Monoclinic Po3TeSe8 from first principles

This crystal was built from TeSe2 (C2/m) by replacing 75% of the Te by Po in an ordered pattern.

r2SCAN+D3(BJ): meta-GGA DFT (our DFT code), gave the structure
HSE06+D3(BJ): hybrid DFT (VASP), at the r2SCAN+D3(BJ) geometry
rVV10: plane-wave DFT (our DFT code), relaxed for itself

Computing times, on virtual CPUs of a shared AMD EPYC server
Method | k-points | One run
r2SCAN+D3(BJ) (our DFT code) | 6×4×2 | 65 s on 2 CPUs
rVV10 (our DFT code) | 6×4×2 | 47 s on 2 CPUs
HSE06+D3(BJ) (VASP) | 3×2×1 | not given
One run is the wall time to compute the 12-atom cell from scratch, at fixed geometry with those k-points, plus any analysis of its bands, orbitals and charges, which differs between methods.

Spin-orbit coupling is left out of the properties listed below, though the crystal holds Te. Spin-orbit coupling splits the 6p bands of Po by 2 eV or more, so the gaps, masses and densities of states of a method without it are rough.

Band gap (eV): r2SCAN+D3(BJ) gives 0.49, HSE06+D3(BJ) gives 0.73, rVV10 gives 0.00
Formation energy (eV/atom): r2SCAN+D3(BJ) gives −0.096, rVV10 gives −0.065
Volume per atom (Å³): r2SCAN+D3(BJ) gives 29.02, rVV10 gives 29.87
Bulk modulus (GPa): rVV10 gives 32

In r2SCAN+D3(BJ) the gap is direct in this ordered cell; the valence edge is mainly Se p; the conduction edge is mainly Po p and Te p. VdW-DF2 in the program VASP disagrees on the volume per atom, giving 33.05 Å³.

At 0 K, r2SCAN+D3(BJ) finds no imaginary vibration at the zone centre.

data_Po3TeSe8
_symmetry_space_group_name_H-M 'P2/m'
_symmetry_Int_Tables_number 10
_cell_length_a 6.965
_cell_length_b 4.024
_cell_length_c 12.635
_cell_angle_alpha 90
_cell_angle_beta 100.48
_cell_angle_gamma 90
loop_
_atom_site_label
_atom_site_fract_x
_atom_site_fract_y
_atom_site_fract_z
Se1 0.1293 0 0.3656
Se2 0.6165 0.5 0.3671
Se3 0.7122 0 0.1371
Se4 0.2116 0.5 0.1363
Po1 0 0 0
Po2 0.5 0.5 0
Po3 0 0.5 0.5
Te1 0.5 0 0.5